Monoclinic Hf2TiSnO8 from first principles

This crystal was derived from HfTiO4 (P2/c; itself made from TiO2 by substitution) by replacing 50% of the Ti by Sn in an ordered pattern.

Method
The geometry is from PBE (420 eV cutoff) under symmetry constraints. Single-point runs followed with the hybrid HSE06. Values from the machine-learned potential MACE-MPA-0+D3(BJ) follow a separate relaxation.

Computing times, on virtual CPUs of a shared Intel Xeon (Granite Rapids) server
Method | k-points | One run
PBE | 5×5×5 | 2.4 min on 1 CPU
r2SCAN | 5×5×5 | 2 min on 1 CPU
HSE06 | 3×3×3 | 2.6 min on 2 CPUs
MACE-MPA-0+D3(BJ) | n/a | under 1 s on 1 CPU
One run is the wall time to compute the 12-atom cell from scratch, at fixed geometry with those k-points, plus any analysis of its bands, orbitals and charges, which differs between methods.

Structure
{"space_group": "P2 (No. 3)", "abc_angstrom": [5.584, 5.589, 5.946], "angles": [90, 117.89, 90], "sites": [["O", "2e", 0.2884, 0.3838, 0.5906], ["O", "2e", 0.2994, 0.1256, 0.0982], ["O", "2e", 0.1977, 0.8666, 0.4087], ["O", "2e", 0.8055, 0.6244, 0.1098], ["Sn", "1c", 0.5, 0.38, 0], ["Ti", "1b", 0, 0.6247, 0.5], ["Hf", "1d", 0.5, 0.1236, 0.5], ["Hf", "1a", 0, 0.8711, 0]]}

Properties
Property | Method and value
Band gap (eV) | PBE gives 3.09, HSE06 gives 4.72
Formation energy (eV/atom) | PBE gives −2.859, MACE-MPA-0+D3(BJ) gives −3.112
Volume per atom (Å³) | PBE gives 13.67, MACE-MPA-0+D3(BJ) gives 13.38
Bulk modulus (GPa) | PBE gives 171, MACE-MPA-0+D3(BJ) gives 170

In PBE the gap is direct; the valence edge is mainly O p; the conduction edge is mainly Ti d.

Stability
At 0 K, PBE finds no imaginary vibration at the zone centre. Its PBE energy of mixing from HfTiO4 and HfSnO4 in the P2/c structure is +10 meV/atom.